Relaxed structures: Te

Hydrostatic pressure was applied to Te. The atoms and the lattice relaxed at each pressure.

Te (R-3), relaxed in HSE06 (VASP):
{"group": "R-3", "cell": {"a": 12.274, "c": 5.275}, "sites": [["Te", "18f", 0.0424, 0.8258, 0.1262]]}

Te (R-3), relaxed in PBEsol (ABINIT) (doubtful: it relaxed to a cell whose proportions differ from the given one's by over 8%):
{"group": "R-3", "cell": {"a": 12.062, "c": 4.71}, "sites": [["Te", "18f", 0.037, 0.8124, 0.1602]]}

Te (R-3), relaxed in r2SCAN (VASP):
{"group": "R-3", "cell": {"a": 12.281, "c": 5.077}, "sites": [["Te", "18f", 0.0392, 0.8205, 0.1368]]}

Te (R-3), relaxed in LDA (VASP) (doubtful: it relaxed to a cell whose proportions differ from the given one's by over 8%):
{"group": "R-3", "cell": {"a": 12.047, "c": 4.604}, "sites": [["Te", "18f", 0.0368, 0.8133, 0.1627]]}

Te (R-3), at 0.5 GPa, relaxed in HSE06 (VASP):
{"group": "R-3", "cell": {"a": 12.235, "c": 4.948}, "sites": [["Te", "18f", 0.0406, 0.8235, 0.1364]]}

Te (R-3), at 0.5 GPa, relaxed in PBEsol (ABINIT):
{"group": "R-3", "cell": {"a": 12.057, "c": 4.616}, "sites": [["Te", "18f", 0.0364, 0.8125, 0.1641]]}

Te (R-3), at 0.5 GPa, relaxed in r2SCAN (VASP):
{"group": "R-3", "cell": {"a": 12.231, "c": 4.924}, "sites": [["Te", "18f", 0.0384, 0.8191, 0.1435]]}

Te (R-3), at 0.5 GPa, relaxed in LDA (VASP):
{"group": "R-3", "cell": {"a": 12.037, "c": 4.528}, "sites": [["Te", "18f", 0.0362, 0.8135, 0.166]]}

Te (R-3), at 1 GPa, relaxed in HSE06 (VASP):
{"group": "R-3", "cell": {"a": 12.208, "c": 4.782}, "sites": [["Te", "18f", 0.0396, 0.8225, 0.1426]]}

Te (R-3), at 1 GPa, relaxed in PBEsol (ABINIT):
{"group": "R-3", "cell": {"a": 12.047, "c": 4.542}, "sites": [["Te", "18f", 0.0359, 0.8127, 0.1673]]}

Te (R-3), at 1 GPa, relaxed in r2SCAN (VASP):
{"group": "R-3", "cell": {"a": 12.195, "c": 4.82}, "sites": [["Te", "18f", 0.0378, 0.8183, 0.1482]]}

Te (R-3), at 1 GPa, relaxed in LDA (VASP):
{"group": "R-3", "cell": {"a": 12.024, "c": 4.466}, "sites": [["Te", "18f", 0.0358, 0.8136, 0.1688]]}

Te (R-3), at 2 GPa, relaxed in HSE06 (VASP):
{"group": "R-3", "cell": {"a": 12.149, "c": 4.583}, "sites": [["Te", "18f", 0.0383, 0.821, 0.1511]]}

Te (R-3), at 2 GPa, relaxed in PBEsol (ABINIT):
{"group": "R-3", "cell": {"a": 12.017, "c": 4.429}, "sites": [["Te", "18f", 0.035, 0.813, 0.1727]]}

Te (R-3), at 2 GPa, relaxed in r2SCAN (VASP):
{"group": "R-3", "cell": {"a": 12.138, "c": 4.671}, "sites": [["Te", "18f", 0.037, 0.8174, 0.1553]]}

Te (R-3), at 2 GPa, relaxed in LDA (VASP):
{"group": "R-3", "cell": {"a": 11.993, "c": 4.368}, "sites": [["Te", "18f", 0.035, 0.8138, 0.1737]]}
